Relaxed structures from a DFT study of Sr on In's site in InP (F-43m)

They can include metastable forms and reference structures, such as a clean host or a free molecule. Learned potentials proposed many of the starting structures, and made any amorphous part.

A periodic cell (In26P27Sr, charge -1), relaxed in r2SCAN+rVV10:
54
Lattice="-8.8286 0 8.8286 0 8.8286 8.8286 -8.8286 8.8286 0" pbc="T T T"
In -5.894 2.975 2.92
In -3.002 0.062 2.978
In -8.814 5.801 3.032
P -4.41 4.446 4.383
P -7.35 7.377 4.39
P -10.29 10.344 4.388
In -2.946 2.977 5.864
In -5.899 5.897 5.87
In -8.837 8.853 5.856
P -7.361 4.407 7.339
P -10.299 7.371 7.331
P -4.415 7.373 7.325
P -13.254 10.325 7.328
P -7.354 10.319 7.332
P -10.28 13.282 7.314
In -5.954 2.891 8.83
In -3.04 5.812 8.782
In -8.825 5.898 8.803
In -5.88 8.849 8.811
In -11.775 8.862 8.793
In -8.828 11.806 8.802
Sr -9.037 17.198 9.096
P -10.302 4.428 10.279
P -13.25 7.385 10.27
P -7.348 7.366 10.281
P -16.203 10.311 10.306
P -10.291 10.317 10.274
P -4.414 10.34 10.27
P -13.306 13.167 10.251
P -7.344 13.283 10.261
P -10.769 15.72 10.749
In -8.789 2.969 11.727
In -11.762 5.931 11.734
In -5.842 5.906 11.74
In -14.714 8.901 11.741
In -8.816 8.855 11.754
In -11.766 11.805 11.752
P -10.294 7.381 13.227
P -13.226 10.308 13.223
P -7.353 10.323 13.234
P -16.159 13.244 13.188
P -10.27 13.158 13.308
P -13.273 16.235 13.259
In -8.774 5.897 14.64
In -5.904 8.838 14.709
In -11.749 8.894 14.71
In -14.7 11.793 14.681
In -11.762 14.733 14.66
In -8.855 11.699 14.781
P -13.2 13.233 16.15
P -16.089 16.097 16.067
P -10.298 10.266 16.22
In -11.736 11.774 17.595
In -14.662 14.719 17.58

A periodic cell (In26P27Sr, charge +1), relaxed in r2SCAN+rVV10:
54
Lattice="-8.8286 0 8.8286 0 8.8286 8.8286 -8.8286 8.8286 0" pbc="T T T"
In -5.991 3.222 2.881
In -2.988 0.652 2.96
In -8.963 5.827 3.252
P -4.416 4.536 4.399
P -7.395 7.408 4.443
P -10.226 10.534 4.543
In -5.617 0.118 5.606
In -5.927 5.919 5.905
In -8.857 8.869 5.919
In -2.899 3.223 5.971
P -7.35 4.349 7.338
P -10.289 7.32 7.332
P -13.13 10.343 7.269
P -4.464 7.41 7.373
P -7.408 10.387 7.379
P -10.252 13.564 7.479
In -14.588 5.975 8.69
In -8.82 5.834 8.802
In -11.735 8.84 8.785
In -5.949 8.871 8.826
In -14.866 11.528 8.761
In -8.864 11.893 8.841
In -3.273 5.834 8.945
Sr -9.034 16.564 9.02
P -16.383 10.077 10.173
P -4.571 10.534 10.203
P -7.494 13.561 10.232
P -10.304 4.407 10.288
P -7.347 7.321 10.271
P -13.225 7.411 10.269
P -10.272 10.317 10.26
P -13.378 12.967 10.258
P -11.168 15.924 11.156
In -8.746 2.921 11.651
In -5.913 5.758 11.663
In -11.745 5.954 11.727
In -8.798 8.839 11.719
In -14.772 8.882 11.709
In -11.795 11.677 11.783
P -12.813 15.926 12.799
P -7.28 10.339 13.119
P -10.287 7.413 13.21
P -16.173 13.187 13.194
P -13.269 10.223 13.256
P -10.27 12.966 13.368
In -8.708 5.979 14.571
In -14.707 11.75 14.685
In -11.683 14.582 14.726
In -11.724 8.884 14.76
In -8.773 11.526 14.852
P -15.832 16.224 15.817
P -13.211 13.181 16.157
P -10.182 10.074 16.372
In -11.667 11.745 17.558

A periodic cell (In26P27Sr, atomic moments summing to 0.5 μB), relaxed in r2SCAN+rVV10:
54
Lattice="-8.8286 0 8.8286 0 8.8286 8.8286 -8.8286 8.8286 0" pbc="T T T"
In -5.92 3.086 2.904
In -3.031 0.202 3.01
In -8.881 5.816 3.13
P -4.419 4.498 4.4
P -7.381 7.397 4.418
P -10.296 10.393 4.448
In -5.792 0.165 5.772
In -2.922 3.088 5.899
In -11.771 5.889 5.881
In -5.912 5.93 5.889
In -8.854 8.869 5.891
P -7.367 4.416 7.346
P -10.304 7.37 7.345
P -13.201 10.384 7.338
P -4.442 7.397 7.36
P -7.378 10.351 7.356
P -10.271 13.405 7.381
In -6 2.857 8.829
In -14.563 5.866 8.754
In -8.835 5.89 8.812
In -11.763 8.871 8.795
In -5.916 8.869 8.83
In -8.841 11.845 8.814
In -3.142 5.829 8.86
Sr -8.874 16.753 8.9
P -16.309 10.167 10.19
P -10.303 4.425 10.286
P -13.231 7.399 10.271
P -7.366 7.369 10.284
P -10.295 10.347 10.272
P -4.472 10.39 10.277
P -13.359 13.127 10.304
P -7.402 13.4 10.251
P -10.79 15.859 10.776
In -8.805 2.894 11.668
In -11.758 5.939 11.739
In -5.898 5.894 11.747
In -14.752 8.894 11.724
In -8.819 8.872 11.738
In -11.795 11.766 11.775
P -16.171 13.166 13.149
P -10.287 7.4 13.211
P -13.248 10.27 13.24
P -7.359 10.379 13.183
P -13.234 16.186 13.218
P -10.323 13.119 13.35
In -8.77 5.873 14.548
In -11.736 8.889 14.742
In -14.706 11.774 14.687
In -8.849 11.673 14.817
P -15.814 15.992 15.799
P -13.162 13.155 16.16
P -10.196 10.146 16.309
In -11.68 11.709 17.619

A periodic cell (In26P27Sr, charge -1), relaxed in r2SCAN+rVV10:
54
Lattice="-8.8286 0 8.8286 0 8.8286 8.8286 -8.8286 8.8286 0" pbc="T T T"
Sr -8.453 8.871 0.441
In -0.066 2.978 3.041
In -2.972 5.888 2.997
In -5.804 8.803 3.106
P -4.454 4.393 4.449
P -7.4 7.323 4.446
P -10.362 10.255 4.44
In -5.904 5.89 5.93
In -8.87 8.81 5.917
In -5.913 11.739 5.917
In -11.81 11.75 5.919
In -8.844 14.706 5.949
In -2.856 8.853 6.046
P -7.383 4.404 7.384
P -10.34 7.326 7.396
P -4.416 7.338 7.406
P -13.291 10.255 7.368
P -7.392 10.264 7.401
P -10.341 13.225 7.393
In -5.856 2.984 8.831
In -2.935 11.716 8.849
In -5.893 14.652 8.816
In -8.859 5.865 8.874
In -11.82 8.81 8.866
In -5.906 8.801 8.871
In -8.873 11.753 8.861
In -11.778 14.71 8.892
P -10.345 4.402 10.348
P -13.291 7.322 10.336
P -10.337 10.266 10.342
P -4.445 10.278 10.345
P -13.226 13.235 10.32
P -7.403 13.229 10.332
P -7.381 7.323 10.35
P -10.413 16.084 10.448
P -15.755 10.719 10.8
In -8.862 8.801 11.822
In -11.822 11.74 11.822
In -5.936 11.752 11.8
In -14.755 14.64 11.808
In -8.918 14.649 11.842
In -11.844 17.591 11.812
P -10.326 7.338 13.316
P -7.393 10.278 13.289
P -16.24 13.232 13.333
P -10.33 13.166 13.324
P -13.286 16.128 13.274
P -13.171 10.25 13.394
In -14.749 17.592 14.714
In -8.885 11.713 14.804
In -11.812 14.674 14.75
P -16.115 16.08 16.139
P -13.24 13.167 16.235
P -10.225 10.265 16.34

A periodic cell (In26P27Sr, charge -1), relaxed in r2SCAN+rVV10:
54
Lattice="-8.8286 0 8.8286 0 8.8286 8.8286 -8.8286 8.8286 0" pbc="T T T"
In -2.954 0.043 2.948
In -5.891 3.003 2.931
In -8.878 5.889 3.003
P -4.419 4.472 4.407
P -7.361 7.409 4.393
P -10.308 10.351 4.406
In -5.829 0.061 5.822
In -8.845 2.952 5.927
In -2.944 3.001 5.879
In -11.783 5.919 5.888
In -5.893 5.957 5.878
In -8.836 8.879 5.871
P -7.349 4.463 7.347
P -10.301 7.398 7.354
P -4.406 7.399 7.355
P -7.363 10.34 7.36
P -13.248 10.36 7.352
P -10.312 13.303 7.359
In -11.688 2.904 8.814
In -5.889 3.007 8.846
In -14.596 5.827 8.81
In -8.829 5.923 8.825
In -11.778 8.881 8.815
In -5.879 8.872 8.83
In -8.832 11.829 8.821
Sr -8.56 17.254 8.797
In -3.005 5.896 8.862
P -10.304 4.454 10.299
P -13.253 7.407 10.293
P -7.353 7.391 10.302
P -10.298 10.342 10.297
P -4.412 10.346 10.301
P -16.118 10.417 10.337
P -13.268 13.258 10.325
P -7.364 13.309 10.295
P -10.471 16.065 10.454
In -8.819 2.961 11.734
In -11.773 5.945 11.759
In -5.891 5.926 11.799
In -14.7 8.938 11.784
In -8.824 8.87 11.771
In -11.771 11.815 11.782
P -10.303 7.4 13.243
P -7.355 10.351 13.235
P -16.191 13.21 13.194
P -13.208 16.231 13.221
P -13.215 10.336 13.272
P -10.3 13.234 13.295
In -8.832 5.855 14.624
In -14.709 11.82 14.717
In -11.733 8.917 14.752
P -15.801 15.839 15.8
P -10.226 10.292 16.22
P -13.147 13.18 16.196

A periodic cell (In63P64Sr, charge +1), relaxed in r2SCAN+rVV10:
128
Lattice="-11.7714 0 11.7714 0 11.7714 11.7714 -11.7714 11.7714 0" pbc="T T T"
In -5.92 3.091 2.91
In -8.874 5.985 2.925
In -3.025 0.522 3.025
In -11.836 8.704 3.162
P -4.407 4.476 4.407
P -7.358 7.393 4.404
P -10.312 10.32 4.399
P -13.144 13.418 4.49
In -8.807 2.944 5.865
In -2.909 3.092 5.92
In -5.886 5.933 5.886
In -14.598 8.718 5.893
In -8.831 8.847 5.884
In -11.759 11.781 5.893
In -5.879 11.755 5.881
In -5.996 0.224 5.998
In -11.692 5.735 5.971
P -7.328 4.409 7.33
P -10.276 7.335 7.345
P -13.221 10.284 7.337
P -16.09 13.264 7.334
P -4.403 7.393 7.358
P -7.362 10.311 7.364
P -10.298 13.27 7.354
P -13.212 16.283 7.412
In -8.767 0.001 8.769
In -5.864 2.944 8.808
In -14.679 5.892 8.795
In -8.818 5.859 8.819
In -17.613 8.824 8.826
In -11.74 8.812 8.817
In -5.883 8.846 8.831
In -14.679 11.738 8.833
In -8.822 11.799 8.822
In -11.76 14.742 8.832
In -2.925 5.984 8.874
P -10.285 4.388 10.287
P -7.343 7.335 10.278
P -13.222 7.358 10.282
P -16.169 10.302 10.297
P -10.277 10.298 10.278
P -4.399 10.32 10.312
P -19.101 13.243 10.268
P -13.218 13.235 10.279
P -7.353 13.271 10.297
P -16.14 16.165 10.256
P -10.304 16.229 10.304
P -13.224 19.251 10.367
In -14.652 3.009 11.66
In -5.969 5.736 11.694
In -11.745 5.881 11.748
In -8.815 8.812 11.741
In -17.63 5.912 11.75
In -3.161 8.705 11.836
In -14.689 8.826 11.759
In -17.657 11.768 11.762
In -11.751 11.759 11.753
In -5.893 11.782 11.759
In -20.652 14.632 11.77
In -14.703 14.685 11.755
In -8.832 14.743 11.759
In -11.785 17.687 11.784
Sr -12.131 22.948 12.14
P -4.489 13.418 13.145
P -13.227 4.434 13.229
P -16.176 7.378 13.232
P -10.279 7.359 13.224
P -19.135 10.311 13.234
P -13.226 10.303 13.227
P -7.335 10.285 13.223
P -22.125 13.191 13.217
P -16.176 13.23 13.23
P -10.277 13.236 13.219
P -19.169 16.106 13.229
P -13.218 16.15 13.219
P -7.411 16.284 13.212
P -16.281 18.891 13.217
P -10.368 19.251 13.224
P -14.045 21.691 14.046
In -5.891 8.719 14.6
In -11.658 3.01 14.655
In -14.687 5.92 14.688
In -8.793 5.892 14.682
In -11.757 8.827 14.691
In -17.651 8.854 14.696
In -8.832 11.738 14.681
In -20.606 11.826 14.683
In -14.701 11.768 14.704
In -17.668 14.676 14.705
In -11.754 14.685 14.705
In -14.718 17.541 14.719
P -15.634 21.753 15.635
P -7.332 13.264 16.092
P -10.254 16.166 16.141
P -13.23 7.378 16.178
P -16.173 10.303 16.175
P -10.295 10.302 16.171
P -19.125 13.222 16.2
P -13.228 13.231 16.178
P -16.199 16.123 16.201
P -22.027 16.231 16.187
P -19.093 19.13 16.177
P -13.216 18.89 16.283
In -11.749 5.912 17.632
In -8.825 8.823 17.615
In -20.585 14.723 17.643
In -17.645 17.633 17.646
In -14.695 8.854 17.652
In -11.761 11.769 17.659
In -14.704 14.676 17.671
P -19.041 22.041 19.043
P -13.233 10.311 19.136
P -16.197 13.221 19.128
P -10.266 13.243 19.102
P -19.123 16.187 19.125
P -22.048 19.128 19.103
P -16.175 19.13 19.096
P -13.226 16.105 19.173
In -14.679 11.826 20.61
In -17.641 14.723 20.586
In -20.586 17.668 20.587
In -23.467 20.64 20.57
In -11.768 14.629 20.656
P -16.184 16.23 22.029
P -19.1 19.128 22.048
P -21.972 22.088 21.974
P -13.212 13.188 22.131
In -20.568 20.638 23.467

A periodic cell (In63P64Sr, atomic moments summing to 0.5 μB), relaxed in r2SCAN+rVV10:
128
Lattice="-11.7714 0 11.7714 0 11.7714 11.7714 -11.7714 11.7714 0" pbc="T T T"
In -5.842 5.848 0.01
In -5.899 2.972 2.947
In -8.835 5.926 2.939
In -3.042 0.083 3.044
In -11.78 8.756 3.068
P -4.417 4.432 4.418
P -7.357 7.38 4.415
P -10.297 10.314 4.423
P -13.239 13.274 4.434
In -0.006 5.849 5.846
In -5.887 0.027 5.89
In -8.828 2.969 5.875
In -2.945 2.972 5.901
In -11.764 5.838 5.938
In -5.886 5.906 5.888
In -14.721 8.823 5.908
In -8.836 8.834 5.896
In -5.886 11.746 5.89
In -11.784 11.774 5.894
In -8.827 14.702 5.885
P -7.354 4.43 7.356
P -10.302 7.353 7.367
P -4.414 7.379 7.359
P -13.245 10.298 7.367
P -7.369 10.3 7.371
P -10.308 13.247 7.365
P -16.183 13.259 7.361
P -13.246 16.208 7.374
In -8.738 0.067 8.741
In -5.873 2.97 8.829
In -8.838 5.878 8.84
In -2.937 5.926 8.836
In -17.643 8.825 8.827
In -11.774 8.822 8.838
In -5.896 8.833 8.838
In -14.716 11.779 8.83
In -8.838 11.778 8.839
In -11.775 14.725 8.834
In -5.881 14.701 8.832
In -8.819 17.644 8.823
P -10.299 4.395 10.302
P -13.24 7.345 10.305
P -7.365 7.353 10.304
P -16.179 10.298 10.3
P -10.304 10.299 10.307
P -4.422 10.313 10.299
P -13.242 13.248 10.303
P -7.363 13.246 10.31
P -19.111 13.269 10.301
P -16.171 16.206 10.299
P -10.305 16.201 10.307
P -13.229 19.182 10.309
In -20.492 8.778 11.747
In -5.933 5.84 11.767
In -11.771 5.863 11.774
In -14.707 8.824 11.77
In -8.835 8.822 11.777
In -3.065 8.757 11.78
In -17.654 11.773 11.763
In -11.772 11.774 11.775
In -5.892 11.773 11.786
In -20.631 14.683 11.801
In -14.713 14.723 11.771
In -8.832 14.725 11.776
In -11.774 17.68 11.775
Sr -11.801 22.983 11.816
P -13.244 4.398 13.247
P -10.302 7.345 13.244
P -16.179 7.356 13.244
P -19.124 10.312 13.247
P -13.239 10.299 13.243
P -7.364 10.297 13.249
P -22.074 13.219 13.244
P -16.181 13.245 13.238
P -10.301 13.248 13.245
P -4.432 13.273 13.242
P -19.143 16.156 13.25
P -13.239 16.198 13.242
P -7.372 16.208 13.248
P -10.309 19.183 13.231
P -16.258 19.055 13.269
P -13.623 21.766 13.625
In -14.705 5.884 14.707
In -17.649 8.837 14.707
In -11.767 8.824 14.711
In -5.904 8.824 14.724
In -20.6 11.817 14.713
In -14.708 11.777 14.709
In -8.828 11.779 14.718
In -23.509 14.692 14.685
In -17.662 14.698 14.719
In -11.77 14.723 14.716
In -20.604 17.641 14.712
In -14.725 17.635 14.728
P -13.241 7.356 16.181
P -16.176 10.301 16.179
P -10.296 10.297 16.182
P -19.113 13.228 16.208
P -13.236 13.244 16.184
P -7.359 13.258 16.185
P -22.067 16.162 16.178
P -16.192 16.162 16.196
P -10.297 16.207 16.173
P -19.132 19.107 16.188
P -16.229 22.053 16.233
P -13.266 19.053 16.263
In -8.823 8.825 17.647
In -14.706 8.837 17.651
In -11.76 11.771 17.656
In -14.715 14.697 17.667
In -17.658 17.641 17.662
P -13.246 10.312 19.126
P -16.203 13.227 19.117
P -10.299 13.267 19.113
P -19.126 16.165 19.13
P -13.246 16.153 19.15
P -22.053 19.062 19.066
P -16.185 19.107 19.136
P -19.085 22.056 19.089
In -11.745 8.78 20.495
In -14.709 11.816 20.605
In -11.797 14.678 20.637
In -14.709 17.64 20.608
P -21.755 21.836 21.758
P -13.237 13.213 22.083
P -16.173 16.16 22.072
P -19.061 19.061 22.056
In -14.68 14.689 23.513

A periodic cell (In63P64Sr, charge -1), relaxed in r2SCAN+rVV10:
128
Lattice="-11.7714 0 11.7714 0 11.7714 11.7714 -11.7714 11.7714 0" pbc="T T T"
In -5.882 5.878 0.01
Sr -11.785 11.764 0.023
In -5.875 2.93 2.944
In -2.933 5.875 2.943
In -5.883 8.822 2.939
P -4.407 4.404 4.419
P -7.351 7.346 4.417
P -10.292 10.284 4.407
P -13.238 13.232 4.407
In -8.824 2.929 5.892
In -11.751 5.872 5.886
In -5.879 5.878 5.889
In -8.828 8.822 5.885
In -2.93 8.822 5.893
In -5.877 11.747 5.886
In -17.651 11.768 5.89
In -11.766 11.76 5.876
In -14.703 14.701 5.884
In -8.816 14.701 5.884
In -11.772 17.645 5.889
P -7.347 4.401 7.361
P -10.286 7.343 7.361
P -4.404 7.344 7.362
P -13.233 10.283 7.356
P -7.349 10.279 7.359
P -16.175 13.234 7.359
P -10.29 13.226 7.356
P -13.239 16.17 7.361
In -8.823 5.871 8.835
In -11.764 8.813 8.832
In -5.873 8.821 8.836
In -14.708 11.757 8.827
In -8.817 11.759 8.83
In -17.65 14.699 8.834
In -11.761 14.703 8.828
In -5.875 14.701 8.828
In -14.7 17.649 8.835
P -10.287 4.39 10.299
P -13.233 7.337 10.305
P -7.348 7.345 10.298
P -16.18 10.284 10.301
P -10.29 10.284 10.303
P -4.393 10.284 10.301
P -19.128 13.229 10.293
P -13.234 13.227 10.3
P -7.343 13.226 10.305
P -16.174 16.171 10.298
P -10.289 16.173 10.301
P -13.232 19.125 10.296
In -11.762 5.857 11.775
In -14.708 8.814 11.772
In -8.817 8.815 11.777
In -17.663 11.758 11.769
In -11.762 11.759 11.774
In -5.862 11.759 11.777
In -20.556 14.732 11.795
In -14.708 14.702 11.774
In -8.816 14.704 11.773
In -17.649 17.641 11.764
In -11.761 17.657 11.771
In -14.738 20.55 11.796
P -10.291 7.338 13.246
P -19.129 10.281 13.244
P -13.233 10.283 13.245
P -7.341 10.285 13.248
P -16.18 13.224 13.243
P -10.288 13.228 13.246
P -19.088 16.198 13.249
P -13.232 16.174 13.243
P -7.349 16.173 13.25
P -16.208 19.08 13.247
P -10.285 19.123 13.244
P -13.24 4.393 13.252
P -16.179 7.346 13.251
P -4.396 13.235 13.251
P -21.905 13.39 13.403
P -13.399 21.895 13.411
In -11.761 8.814 14.72
In -20.558 11.781 14.748
In -14.707 11.758 14.719
In -8.816 11.758 14.72
In -17.65 14.701 14.719
In -11.762 14.704 14.718
In -20.587 17.64 14.718
In -14.706 17.647 14.718
In -8.823 17.651 14.71
In -17.643 20.581 14.719
In -11.784 20.55 14.749
In -23.508 14.739 14.752
In -14.745 23.505 14.755
P -13.24 7.345 16.189
P -16.176 10.279 16.187
P -10.288 10.284 16.192
P -19.089 13.23 16.217
P -13.23 13.225 16.191
P -7.349 13.236 16.189
P -22.056 16.205 16.223
P -16.172 16.168 16.185
P -10.283 16.172 16.185
P -19.115 19.109 16.189
P -13.236 19.082 16.219
P -16.213 22.051 16.225
In -11.759 11.758 17.672
In -14.705 14.701 17.661
In -17.644 17.637 17.66
In -20.586 20.581 17.658
In -14.706 20.582 17.656
P -13.235 10.285 19.139
P -16.209 13.233 19.098
P -10.285 13.23 19.14
P -19.12 16.168 19.131
P -13.237 16.202 19.097
P -22.056 19.084 19.1
P -16.174 19.112 19.13
P -19.089 22.048 19.101
In -14.739 11.786 20.567
In -11.787 14.736 20.567
In -20.587 17.645 20.597
In -14.706 17.641 20.6
In -23.502 20.557 20.565
In -17.648 20.581 20.599
In -20.556 23.498 20.565
P -13.397 13.398 21.915
P -21.925 21.922 21.933
P -16.214 16.208 22.068
P -19.093 19.086 22.067
In -14.746 14.744 23.52
In -20.561 20.557 23.513

A periodic cell (In26P27Sr, charge -1), relaxed in r2SCAN+rVV10:
54
Lattice="-8.8286 0 8.8286 0 8.8286 8.8286 -8.8286 8.8286 0" pbc="T T T"
In -5.892 2.975 2.915
P -4.413 4.442 4.389
P -7.36 7.38 4.374
P -10.303 10.325 4.384
In -2.937 2.973 5.861
In -5.889 5.926 5.856
In -8.835 8.85 5.851
P -7.349 4.438 7.325
P -10.302 7.37 7.329
P -4.408 7.376 7.332
P -13.243 10.327 7.325
P -7.356 10.312 7.334
P -10.297 13.273 7.333
In -5.904 2.956 8.813
In -8.828 5.901 8.803
In -3.009 5.852 8.822
In -5.877 8.85 8.812
In -11.78 8.851 8.795
In -8.828 11.796 8.802
Sr -8.804 17.358 8.811
P -10.305 4.437 10.282
P -13.251 7.377 10.273
P -7.351 7.367 10.28
P -10.297 10.312 10.275
P -4.412 10.327 10.284
P -16.136 10.387 10.319
P -13.277 13.215 10.277
P -7.358 13.276 10.272
P -10.534 15.972 10.502
In -8.815 2.954 11.724
In -11.771 5.925 11.744
In -14.714 8.898 11.742
In -11.773 11.792 11.749
In -5.876 5.896 11.755
In -8.821 8.848 11.755
In -2.974 8.848 11.777
In -8.854 14.681 11.808
P -10.299 7.377 13.228
P -13.238 10.314 13.22
P -7.35 10.325 13.222
P -16.18 13.213 13.182
P -13.237 16.201 13.219
P -10.301 13.212 13.257
In -8.807 5.852 14.621
In -5.849 8.849 14.652
In -11.766 8.895 14.698
In -14.709 11.791 14.687
In -8.841 11.778 14.713
In -11.776 14.723 14.684
P -15.942 15.962 15.917
P -10.334 10.372 16.125
P -13.199 13.208 16.16
In -11.745 11.775 17.621
In -14.645 14.677 17.608

A periodic cell (In63P64Sr, charge -1), relaxed in r2SCAN+rVV10:
128
Lattice="-11.7714 0 11.7714 0 11.7714 11.7714 -11.7714 11.7714 0" pbc="T T T"
In -5.861 5.858 0.007
In -5.886 2.942 2.943
In -8.834 5.895 2.938
P -4.416 4.418 4.416
P -7.358 7.363 4.413
P -10.302 10.302 4.402
P -13.249 13.248 4.407
In -8.829 2.941 5.886
In -2.943 2.942 5.884
In -11.764 5.86 5.908
In -5.887 5.894 5.884
In -0.006 5.861 5.864
In -8.836 8.84 5.878
In -11.777 11.773 5.871
In -5.884 11.766 5.887
P -7.355 4.418 7.355
P -10.297 7.358 7.353
P -4.415 7.362 7.357
P -13.244 10.298 7.352
P -7.359 10.297 7.357
P -16.188 13.242 7.353
P -10.304 13.241 7.353
P -13.249 16.185 7.357
In -5.885 2.942 8.827
In -8.831 5.89 8.829
In -2.939 5.894 8.831
In -11.773 8.828 8.825
In -5.883 8.839 8.833
In -14.719 11.768 8.823
In -8.828 11.777 8.826
In -11.772 14.717 8.826
P -10.294 4.415 10.294
P -13.241 7.355 10.301
P -7.355 7.357 10.297
P -16.19 10.297 10.298
P -10.298 10.298 10.299
P -4.407 10.3 10.3
P -19.133 13.249 10.293
P -13.244 13.239 10.298
P -7.354 13.24 10.305
P -16.184 16.185 10.293
P -10.301 16.187 10.302
P -13.244 19.141 10.299
In -11.771 5.875 11.772
In -5.906 5.862 11.763
In -14.717 8.827 11.769
In -8.824 8.827 11.774
In -17.67 11.772 11.765
In -11.771 11.771 11.772
In -5.873 11.771 11.777
In -20.593 14.729 11.788
In -14.716 14.717 11.771
In -8.827 14.717 11.772
In -11.772 17.671 11.77
In -14.777 20.546 11.797
Sr -11.752 23.322 11.779
P -13.248 4.414 13.248
P -16.188 7.357 13.246
P -10.3 7.355 13.243
P -19.139 10.301 13.241
P -13.243 10.298 13.245
P -7.351 10.297 13.247
P -16.189 13.241 13.238
P -10.297 13.239 13.246
P -4.41 13.248 13.25
P -19.12 16.19 13.242
P -13.241 16.187 13.241
P -7.358 16.185 13.249
P -16.237 19.07 13.247
P -10.3 19.142 13.242
P -21.982 13.345 13.33
P -13.46 21.859 13.456
In -14.712 5.889 14.712
In -17.663 8.839 14.707
In -11.769 8.827 14.719
In -20.586 11.812 14.727
In -14.716 11.777 14.716
In -8.823 11.768 14.721
In -23.524 14.727 14.719
In -17.663 14.713 14.714
In -11.771 14.717 14.716
In -20.601 17.648 14.713
In -14.719 17.653 14.719
In -17.654 20.59 14.719
In -11.802 20.546 14.775
In -14.762 23.529 14.76
P -13.245 7.356 16.189
P -16.185 10.297 16.184
P -10.297 10.297 16.192
P -19.105 13.239 16.208
P -13.238 13.24 16.19
P -7.353 13.242 16.191
P -22.071 16.188 16.192
P -16.186 16.173 16.188
P -10.293 16.185 16.185
P -19.13 19.116 16.183
P -13.247 19.069 16.238
P -16.219 22.058 16.221
In -14.709 8.838 17.661
In -11.766 11.771 17.671
In -20.599 14.713 17.651
In -14.714 14.712 17.664
In -17.656 17.651 17.658
In -20.595 20.59 17.66
In -14.717 20.59 17.656
In -17.655 23.538 17.656
P -13.243 10.3 19.137
P -16.204 13.238 19.111
P -10.293 13.248 19.134
P -19.126 16.173 19.128
P -13.241 16.185 19.125
P -22.066 19.069 19.077
P -16.18 19.116 19.134
P -19.09 22.058 19.092
In -23.517 20.545 20.536
In -20.551 23.53 20.55
In -14.725 11.809 20.591
In -17.65 14.712 20.601
In -11.791 14.721 20.599
In -14.711 17.646 20.603
In -20.594 17.653 20.595
In -17.657 20.59 20.597
P -21.848 21.851 21.847
P -13.32 13.327 21.995
P -16.188 16.184 22.073
P -19.073 19.067 22.068
In -14.715 14.72 23.524
In -20.536 20.543 23.513

A periodic cell (In26P27Sr, charge +1), relaxed in r2SCAN+rVV10:
54
Lattice="-8.8286 0 8.8286 0 8.8286 8.8286 -8.8286 8.8286 0" pbc="T T T"
In -3.216 5.963 2.873
In -0.603 2.978 2.96
In -5.778 8.939 3.25
P -4.543 4.4 4.395
P -7.375 7.388 4.451
P -10.522 10.22 4.532
In -0.132 5.594 5.607
In -11.734 5.871 5.866
In -5.898 5.921 5.923
In -8.859 8.849 5.91
In -5.753 11.656 5.909
In -3.221 2.886 5.951
P -7.32 10.26 7.344
P -10.346 13.09 7.266
P -7.39 4.454 7.384
P -4.333 7.329 7.362
P -10.37 7.395 7.376
P -13.553 10.24 7.456
In -2.925 11.657 8.74
In -5.971 14.582 8.682
In -8.868 5.936 8.825
In -5.837 8.789 8.813
In -11.891 8.852 8.823
In -8.838 11.706 8.788
In -11.509 14.835 8.778
In -5.806 3.255 8.947
Sr -16.657 8.981 9.065
P -10.52 4.542 10.209
P -13.54 7.46 10.22
P -7.32 7.313 10.284
P -10.321 10.241 10.256
P -4.418 10.281 10.291
P -7.41 13.203 10.257
P -12.953 13.344 10.283
P -10.108 16.32 10.269
P -15.849 11.144 11.164
In -2.947 8.737 11.68
In -8.839 8.772 11.713
In -5.955 11.733 11.725
In -14.586 14.702 11.674
In -11.649 11.767 11.796
In -8.832 14.732 11.753
P -15.917 12.743 12.782
P -10.345 7.25 13.111
P -7.419 10.264 13.196
P -13.203 16.139 13.211
P -10.217 13.249 13.277
P -12.948 10.261 13.39
In -5.981 8.696 14.578
In -8.836 11.725 14.757
In -11.512 8.753 14.862
P -16.234 15.817 15.807
P -13.185 13.198 16.15
P -10.077 10.212 16.355
